YCu2Si (P63/mmc)

This crystal was derived from CaCu2Si (P63/mmc) by replacing Ca by Y.

We optimised the atoms and lattice with plane-wave r2SCAN in our DFT code, keeping the symmetry. For comparison we relaxed it with the hybrid HSE06 (our DFT code) and PBEsol (our DFT code).

Computing times, on virtual CPUs of a shared AMD EPYC server
Method | k-points | One run
r2SCAN (our DFT code) | 11×11×4 | 42 s on 1 CPU
PBEsol (our DFT code) | 11×11×4 | 28 s on 1 CPU
r2SCAN+SOC (our DFT code) | 11×11×4 | 52 s on 2 CPUs
OFR2 (VASP) | 11×11×4 | not given
HSE06 (our DFT code) | 9×9×3 | 29 s on 6 CPUs
One run is the wall time to compute the 8-atom cell from scratch, at fixed geometry with those k-points, plus any analysis of its bands, orbitals and charges, which differs between methods.

The resistivity is only the part that phonons cause in a perfect, ordered crystal, by the Boltzmann equation with harmonic phonons and no thermal expansion. In tests, half of 74 compounds measured 1.1 to 2 times r2SCAN's value, or 1.2 to 2.1 times PBEsol's, in part from their defects. A quarter measured more, carbides often several times as much, and a few about a third less than was computed. The mean over directions is the inverse of the mean conductivity, and is near a polycrystal's value. HSE06 tends to make a metal's bands too wide and its moments too large, so a GGA is often nearer to measurement.

The crystal is hexagonal (P63/mmc). Its primitive cell in JSON:
{"lattice_angstrom": [[4.057, 0.0, 0.0], [-2.0285, 3.5135, 0.0], [0.0, 0.0, 9.2738]], "species": ["Si", "Si", "Y", "Y", "Cu", "Cu", "Cu", "Cu"], "fractional": [[0.0, 0.0, 0.0], [0.0, 0.0, 0.5], [0.3333, 0.6667, 0.25], [0.6667, 0.3333, 0.75], [0.3333, 0.6667, 0.5647], [0.6667, 0.3333, 0.4353], [0.6667, 0.3333, 0.0647], [0.3333, 0.6667, 0.9353]]}

Formation energy (eV/atom): r2SCAN gives −0.479, HSE06 gives −0.470, PBEsol gives −0.480
Volume per atom (Å³): r2SCAN gives 16.52, HSE06 gives 16.74, PBEsol gives 16.12
Resistivity from phonons at 300 K (mean over directions), in μΩ cm: r2SCAN gives 26.1, PBEsol gives 28.0
Bulk modulus (GPa): HSE06 gives 100, PBEsol gives 109

It has no band gap in r2SCAN. It has none in HSE06 either.

At 0 K, r2SCAN finds no imaginary vibration in a supercell of 256 atoms.